Relaxed structures: W2O3Se3

Hydrostatic pressure was applied to W2O3Se3. The atoms and the lattice relaxed at each pressure.

W2O3Se3 (Cmm2), unstable to distortion according to a learned potential, relaxed in PBE+D3(BJ) (doubtful):
{"group": "Cmm2", "cell": {"a": 7.073, "b": 9.462, "c": 6.074}, "sites": [["O", "2b", 0, 0.5, 0.6241], ["O", "4d", 0.2359, 0.5, 0.0425], ["Se", "2a", 0, 0, 0.4716], ["Se", "4e", 0, 0.2317, 0.9054], ["W", "2a", 0, 0, 0.1027], ["W", "2b", 0, 0.5, 0.9059]]}

W2O3Se3 (Cmm2), at 0.5 GPa, relaxed in PBE+D3(BJ):
{"group": "Cmm2", "cell": {"a": 7.079, "b": 9.532, "c": 5.788}, "sites": [["O", "2b", 0, 0.5, 0.6038], ["O", "4d", 0.2383, 0.5, 0.0376], ["Se", "2a", 0, 0, 0.4911], ["Se", "4e", 0, 0.2355, 0.9129], ["W", "2a", 0, 0, 0.1045], ["W", "2b", 0, 0.5, 0.8995]]}

W2O3Se3 (Cmm2), at 1 GPa, relaxed in PBE+D3(BJ):
{"group": "Cmm2", "cell": {"a": 7.084, "b": 9.574, "c": 5.582}, "sites": [["O", "2b", 0, 0.5, 0.5884], ["O", "4d", 0.2396, 0.5, 0.0347], ["Se", "2a", 0, 0, 0.5054], ["Se", "4e", 0, 0.2381, 0.9184], ["W", "2a", 0, 0, 0.105], ["W", "2b", 0, 0.5, 0.8951]]}

W2O3Se3 (Cmm2), at 2 GPa, relaxed in PBE+D3(BJ) (doubtful):
{"group": "Cmm2", "cell": {"a": 7.081, "b": 9.598, "c": 5.351}, "sites": [["O", "2b", 0, 0.5, 0.5697], ["O", "4d", 0.2402, 0.5, 0.0335], ["Se", "2a", 0, 0, 0.5217], ["Se", "4e", 0, 0.2407, 0.9234], ["W", "2a", 0, 0, 0.1048], ["W", "2b", 0, 0.5, 0.89]]}
